Relaxed structures: TiMoNiSi3

In TiMoNiSi3, every Ni atom was replaced by Pd, Ir or Pt. Each began in the structure of TiMoNiSi3, and the atoms and the lattice relaxed within its symmetry.

TiMoNiSi3 (Amm2), relaxed in r2SCAN (VASP):
{"group": "Amm2", "cell": {"a": 3.443, "b": 3.572, "c": 13.286}, "sites": [["Mo", "2b", 0.5, 0, 0.8959], ["Ni", "2b", 0.5, 0, 0.5614], ["Si", "2a", 0, 0, 0.4515], ["Si", "2a", 0, 0, 0.7445], ["Si", "2b", 0.5, 0, 0.2462], ["Ti", "2a", 0, 0, 0.1005]]}

TiMoPdSi3 (Amm2), held on the lattice of TiMoNiSi3, relaxed in PBEsol (VASP):
{"group": "Amm2", "cell": {"a": 3.408, "b": 3.615, "c": 13.049}, "sites": [["Mo", "2b", 0.5, 0, 0.8952], ["Pd", "2b", 0.5, 0, 0.5646], ["Si", "2a", 0, 0, 0.44], ["Si", "2a", 0, 0, 0.7458], ["Si", "2b", 0.5, 0, 0.2502], ["Ti", "2a", 0, 0, 0.1042]]}
